Relaxed structures: CaSeO4

In CaSeO4, one Ca atom in 4 was replaced by Cd or In. All runs used one cell of 24 atoms, in which the atoms and the lattice relaxed.

Cd substituting for Ca in CaSeO4 (I41/a), 1 in 4, relaxed in PBEsol (VASP):
24
Lattice="-2.5141 -2.5143 -5.8063 2.5141 2.5143 -5.8063 5.0293 -5.0298 0" pbc="T T T"
O 3.737 -4.335 -9.623
O 1.287 -0.701 -9.591
Se 2.514 0 -8.69
O 3.211 -6.259 -7.828
O 1.819 -3.799 -7.828
O 3.212 -1.22 -7.796
O 1.817 1.219 -7.796
O 4.331 -3.815 -6.705
O 0.688 -1.234 -6.703
Se 0.005 -5.022 -5.806
Ca 2.511 -2.508 -5.806
Se -0.005 -0.008 -5.806
Ca 2.517 2.507 -5.806
O 3.804 -5.728 -4.904
O 1.226 -4.331 -4.904
O 3.805 -0.688 -4.914
O 1.224 0.688 -4.914
O 3.807 -3.209 -3.816
O 1.227 -1.814 -3.785
Ca 2.515 -5.029 -2.902
Se 5.029 -2.515 -2.923
Cd 2.514 0 -2.903
O 3.213 -3.73 -0.899
O 1.827 -1.28 -0.897

In substituting for Ca in CaSeO4 (I41/a), 1 in 4, relaxed in PBEsol (VASP):
24
Lattice="-2.5743 -2.4821 -5.8126 2.5743 2.4821 -5.8126 5.0805 -4.8958 0" pbc="T T T"
O 3.721 -4.181 -9.651
O 1.035 -0.819 -9.47
Ca 5.098 -2.431 -8.694
In -0.017 -2.465 -8.613
O 3.258 -6.125 -7.851
O 1.789 -3.7 -7.851
O 3.252 -1.169 -7.829
O 1.862 1.204 -7.829
O 4.314 -3.734 -6.742
O 0.673 -1.27 -6.703
Se 0.004 -4.901 -5.829
Se 5.042 -4.925 -5.829
Ca 2.565 -2.368 -5.795
Ca 2.549 2.402 -5.795
O 3.922 -0.649 -4.969
O 1.193 0.683 -4.969
O 3.861 -5.668 -4.905
O 1.185 -4.158 -4.905
O 3.9 -3.162 -3.839
O 1.506 -1.629 -3.657
Se -0.017 -2.465 -3.006
Se 5.098 -2.431 -2.953
O 3.306 -3.61 -0.929
O 1.867 -1.178 -0.891
